Relaxed structures: WSnSe4

In WSnSe4, every Se atom was replaced by S or Te. Each began in the structure of WSnSe4, and the atoms and the lattice relaxed within its symmetry.

WSnSe4 (P-6m2), relaxed in rev-vdW-DF2 (VASP):
{"group": "P-6m2", "cell": {"a": 3.515, "c": 12.936}, "sites": [["Se", "2g", 0, 0, 0.1248], ["Se", "2i", "2/3", "1/3", 0.3598], ["Sn", "1b", 0, 0, 0.5], ["W", "1e", "2/3", "1/3", 0]]}

WSnSe4 (P-6m2), relaxed in vdW-DF-cx (SIESTA):
{"group": "P-6m2", "cell": {"a": 3.508, "c": 12.762}, "sites": [["Se", "2g", 0, 0, 0.1277], ["Se", "2i", "2/3", "1/3", 0.356], ["Sn", "1b", 0, 0, 0.5], ["W", "1e", "2/3", "1/3", 0]]}

WSnS4 (P-6m2), relaxed in rev-vdW-DF2 (VASP):
{"group": "P-6m2", "cell": {"a": 3.379, "c": 12.168}, "sites": [["S", "2g", 0, 0, 0.1241], ["S", "2i", "2/3", "1/3", 0.3644], ["Sn", "1b", 0, 0, 0.5], ["W", "1e", "2/3", "1/3", 0]]}

WSnS4 (P-6m2), relaxed in vdW-DF-cx (SIESTA):
{"group": "P-6m2", "cell": {"a": 3.376, "c": 11.936}, "sites": [["S", "2g", 0, 0, 0.1269], ["S", "2i", "2/3", "1/3", 0.3597], ["Sn", "1b", 0, 0, 0.5], ["W", "1e", "2/3", "1/3", 0]]}

WSnTe4 (P-6m2), relaxed in rev-vdW-DF2 (VASP):
{"group": "P-6m2", "cell": {"a": 3.62, "c": 14.899}, "sites": [["Sn", "1b", 0, 0, 0.5], ["Te", "2g", 0, 0, 0.1201], ["Te", "2i", "2/3", "1/3", 0.3489], ["W", "1e", "2/3", "1/3", 0]]}

WSnTe4 (P-6m2), relaxed in vdW-DF-cx (SIESTA):
{"group": "P-6m2", "cell": {"a": 3.593, "c": 14.81}, "sites": [["Sn", "1b", 0, 0, 0.5], ["Te", "2g", 0, 0, 0.1225], ["Te", "2i", "2/3", "1/3", 0.3411], ["W", "1e", "2/3", "1/3", 0]]}

WSnS4 (P-6m2), held on the lattice of WSnSe4, relaxed in rev-vdW-DF2 (VASP):
{"group": "P-6m2", "cell": {"a": 3.515, "c": 12.934}, "sites": [["S", "2g", 0, 0, 0.1143], ["S", "2i", "2/3", "1/3", 0.3737], ["Sn", "1b", 0, 0, 0.5], ["W", "1e", "2/3", "1/3", 0]]}

WSnS4 (P-6m2), held on the lattice of WSnSe4, relaxed in vdW-DF-cx (SIESTA):
{"group": "P-6m2", "cell": {"a": 3.509, "c": 12.761}, "sites": [["S", "2g", 0, 0, 0.1164], ["S", "2i", "2/3", "1/3", 0.3702], ["Sn", "1b", 0, 0, 0.5], ["W", "1e", "2/3", "1/3", 0]]}
